Relaxed structures: HfNiSi3

In HfNiSi3, every Hf atom was replaced by Ti, V, Nb or Ta. Each began in the structure of HfNiSi3, and the atoms and the lattice relaxed within its symmetry.

HfNiSi3 (Cmmm), relaxed in LDA (VASP):
{"group": "Cmmm", "cell": {"a": 3.842, "b": 20.002, "c": 3.722}, "sites": [["Hf", "4i", 0, 0.173, 0], ["Ni", "4j", 0, 0.386, 0.5], ["Si", "4i", 0, 0.4422, 0], ["Si", "4j", 0, 0.0585, 0.5], ["Si", "4j", 0, 0.2798, 0.5]]}

HfNiSi3 (Cmmm), relaxed in vdW-DF3-opt2 (Quantum ESPRESSO):
{"group": "Cmmm", "cell": {"a": 3.889, "b": 20.189, "c": 3.77}, "sites": [["Hf", "4i", 0, 0.1731, 0], ["Ni", "4j", 0, 0.3862, 0.5], ["Si", "4i", 0, 0.4422, 0], ["Si", "4j", 0, 0.0584, 0.5], ["Si", "4j", 0, 0.2798, 0.5]]}

VNiSi3 (Cmmm), spin-polarized, unstable to distortion according to a learned potential, relaxed in PBEsol (our DFT code):
{"group": "Cmmm", "cell": {"a": 3.792, "b": 20.329, "c": 3.546}, "sites": [["Ni", "4j", 0, 0.3839, 0.5], ["Si", "4i", 0, 0.4436, 0], ["Si", "4j", 0, 0.0591, 0.5], ["Si", "4j", 0, 0.2799, 0.5], ["V", "4i", 0, 0.1842, 0]]}

VNiSi3 (Cmmm), spin-polarized, unstable to distortion according to a learned potential, relaxed in r2SCAN+rVV10 (our DFT code):
{"group": "Cmmm", "cell": {"a": 3.796, "b": 20.16, "c": 3.678}, "sites": [["Ni", "4j", 0, 0.3856, 0.5], ["Si", "4i", 0, 0.4425, 0], ["Si", "4j", 0, 0.0587, 0.5], ["Si", "4j", 0, 0.2806, 0.5], ["V", "4i", 0, 0.1797, 0]]}

VNiSi3 (Cmmm), spin-polarized, unstable to distortion according to a learned potential, relaxed in HSE06 (our DFT code):
{"group": "Cmmm", "cell": {"a": 3.792, "b": 20.267, "c": 3.688}, "sites": [["Ni", "4j", 0, 0.3858, 0.5], ["Si", "4i", 0, 0.4427, 0], ["Si", "4j", 0, 0.0583, 0.5], ["Si", "4j", 0, 0.2811, 0.5], ["V", "4i", 0, 0.1763, 0]]}

NbNiSi3 (Cmmm), relaxed in PBEsol (our DFT code):
{"group": "Cmmm", "cell": {"a": 3.82, "b": 20.169, "c": 3.659}, "sites": [["Nb", "4i", 0, 0.1812, 0], ["Ni", "4j", 0, 0.3857, 0.5], ["Si", "4i", 0, 0.4431, 0], ["Si", "4j", 0, 0.0585, 0.5], ["Si", "4j", 0, 0.2802, 0.5]]}

NbNiSi3 (Cmmm), relaxed in LDA (VASP):
{"group": "Cmmm", "cell": {"a": 3.808, "b": 20.038, "c": 3.652}, "sites": [["Nb", "4i", 0, 0.1807, 0], ["Ni", "4j", 0, 0.3859, 0.5], ["Si", "4i", 0, 0.4429, 0], ["Si", "4j", 0, 0.0586, 0.5], ["Si", "4j", 0, 0.2803, 0.5]]}

NbNiSi3 (Cmmm), relaxed in vdW-DF3-opt2 (Quantum ESPRESSO):
{"group": "Cmmm", "cell": {"a": 3.847, "b": 20.227, "c": 3.69}, "sites": [["Nb", "4i", 0, 0.1812, 0], ["Ni", "4j", 0, 0.386, 0.5], ["Si", "4i", 0, 0.4429, 0], ["Si", "4j", 0, 0.0586, 0.5], ["Si", "4j", 0, 0.2803, 0.5]]}

NbNiSi3 (Cmmm), relaxed in r2SCAN+rVV10 (our DFT code):
{"group": "Cmmm", "cell": {"a": 3.819, "b": 20.172, "c": 3.674}, "sites": [["Nb", "4i", 0, 0.1815, 0], ["Ni", "4j", 0, 0.3861, 0.5], ["Si", "4i", 0, 0.4431, 0], ["Si", "4j", 0, 0.0583, 0.5], ["Si", "4j", 0, 0.2803, 0.5]]}

NbNiSi3 (Cmmm), relaxed in HSE06 (our DFT code):
{"group": "Cmmm", "cell": {"a": 3.815, "b": 20.106, "c": 3.669}, "sites": [["Nb", "4i", 0, 0.1811, 0], ["Ni", "4j", 0, 0.3862, 0.5], ["Si", "4i", 0, 0.4431, 0], ["Si", "4j", 0, 0.0583, 0.5], ["Si", "4j", 0, 0.2804, 0.5]]}

TaNiSi3 (Cmmm), unstable to distortion according to a learned potential, relaxed in r2SCAN (our DFT code):
{"group": "Cmmm", "cell": {"a": 3.821, "b": 20.186, "c": 3.66}, "sites": [["Ni", "4j", 0, 0.3853, 0.5], ["Si", "4i", 0, 0.4431, 0], ["Si", "4j", 0, 0.0585, 0.5], ["Si", "4j", 0, 0.2801, 0.5], ["Ta", "4i", 0, 0.1829, 0]]}

TaNiSi3 (Cmmm), unstable to distortion according to a learned potential, relaxed in PBEsol (our DFT code):
{"group": "Cmmm", "cell": {"a": 3.817, "b": 20.167, "c": 3.641}, "sites": [["Ni", "4j", 0, 0.3849, 0.5], ["Si", "4i", 0, 0.4432, 0], ["Si", "4j", 0, 0.0586, 0.5], ["Si", "4j", 0, 0.2799, 0.5], ["Ta", "4i", 0, 0.1822, 0]]}

TaNiSi3 (Cmmm), unstable to distortion according to a learned potential, relaxed in r2SCAN+rVV10 (our DFT code):
{"group": "Cmmm", "cell": {"a": 3.814, "b": 20.152, "c": 3.65}, "sites": [["Ni", "4j", 0, 0.3851, 0.5], ["Si", "4i", 0, 0.4431, 0], ["Si", "4j", 0, 0.0585, 0.5], ["Si", "4j", 0, 0.28, 0.5], ["Ta", "4i", 0, 0.1826, 0]]}

TaNiSi3 (Cmmm), unstable to distortion according to a learned potential, relaxed in HSE06 (our DFT code):
{"group": "Cmmm", "cell": {"a": 3.821, "b": 20.072, "c": 3.655}, "sites": [["Ni", "4j", 0, 0.3854, 0.5], ["Si", "4i", 0, 0.443, 0], ["Si", "4j", 0, 0.0585, 0.5], ["Si", "4j", 0, 0.28, 0.5], ["Ta", "4i", 0, 0.1822, 0]]}

TaNiSi3 (Cmmm), held on the lattice of HfNiSi3, relaxed in r2SCAN (our DFT code):
{"group": "Cmmm", "cell": {"a": 3.877, "b": 20.127, "c": 3.765}, "sites": [["Ni", "4j", 0, 0.386, 0.5], ["Si", "4i", 0, 0.4421, 0], ["Si", "4j", 0, 0.0588, 0.5], ["Si", "4j", 0, 0.28, 0.5], ["Ta", "4i", 0, 0.184, 0]]}

TaNiSi3 (Cmmm), held on the lattice of HfNiSi3, relaxed in PBEsol (our DFT code):
{"group": "Cmmm", "cell": {"a": 3.864, "b": 20.127, "c": 3.743}, "sites": [["Ni", "4j", 0, 0.3856, 0.5], ["Si", "4i", 0, 0.4422, 0], ["Si", "4j", 0, 0.0589, 0.5], ["Si", "4j", 0, 0.2798, 0.5], ["Ta", "4i", 0, 0.183, 0]]}

TaNiSi3 (Cmmm), held on the lattice of HfNiSi3, relaxed in r2SCAN+rVV10 (our DFT code):
{"group": "Cmmm", "cell": {"a": 3.868, "b": 20.109, "c": 3.754}, "sites": [["Ni", "4j", 0, 0.3858, 0.5], ["Si", "4i", 0, 0.4421, 0], ["Si", "4j", 0, 0.0588, 0.5], ["Si", "4j", 0, 0.2799, 0.5], ["Ta", "4i", 0, 0.1836, 0]]}

TaNiSi3 (Cmmm), held on the lattice of HfNiSi3, relaxed in HSE06 (our DFT code):
{"group": "Cmmm", "cell": {"a": 3.872, "b": 20.099, "c": 3.763}, "sites": [["Ni", "4j", 0, 0.3861, 0.5], ["Si", "4i", 0, 0.4421, 0], ["Si", "4j", 0, 0.0587, 0.5], ["Si", "4j", 0, 0.28, 0.5], ["Ta", "4i", 0, 0.1835, 0]]}
